Crystal record: W3MoS12 (P4/mmm)

This crystal was derived from W3MoO12 (P4/mmm; itself made from WO3 by substitution) by replacing O by S.

Structure relaxed by PBEsol in the program VASP. Relaxed separately: the machine-learned potential PET-MAD-S 1.6.

Computing times, on virtual CPUs of a shared server
Method | k-points | One run
PBEsol (VASP) | 4×4×7 | 3.8 min on 8 CPUs
LAK (VASP) | 4×4×7 | 4.9 min on 8 CPUs
PET-MAD-S 1.6 | n/a | under 1 s on 1 CPU
One run is the wall time to compute the 16-atom cell from scratch, at fixed geometry with those k-points, plus any analysis of its bands, orbitals and charges, which differs between methods.

A machine-learned potential finds that this structure, once disturbed, distorts and gains at least 221 meV per atom. The density of states is a broadened average over interpolated bands, and can be 20% or more from the value at the Fermi level itself. The orbitals' densities at the program's own Fermi level add up to more than the PBEsol density of states. Two such values in three are over 10% too low, and some by half. In a related crystal, the density of states within 0.4 eV of E_F still moved on a denser k-mesh. The formation energy's elemental references include the S8 molecule.

The crystal is tetragonal (P4/mmm). Its primitive cell in POSCAR format:
W3MoS12
1.0
-9.2675 0 0
0 -9.2675 0
0 0 4.6416
S Mo W
12 1 3
Direct
0 0.5 0.5
0 0.7493 0
0.2502 0.5 0
0 0 0.5
0 0.2507 0
0.2507 0 0
0.5 0.5 0.5
0.5 0.7498 0
0.7498 0.5 0
0.5 0 0.5
0.5 0.2502 0
0.7493 0 0
0 0 0
0 0.5 0
0.5 0.5 0
0.5 0 0

At 0 K, local-orbital PBE in the program CP2K finds it unstable, with imaginary vibration at the zone centre (down to 57i cm⁻¹).

Property | PBEsol | PET-MAD-S 1.6
Formation energy (eV/atom) | −0.022 | n/a
Volume per atom (Å³) | 24.92 | 25.34
Bulk modulus (GPa) | n/a | 116
Density of states within 0.4 eV of E_F (states/eV per atom) | 0.60 | n/a

It has no band gap in PBEsol, and the states at the Fermi level are mainly S p.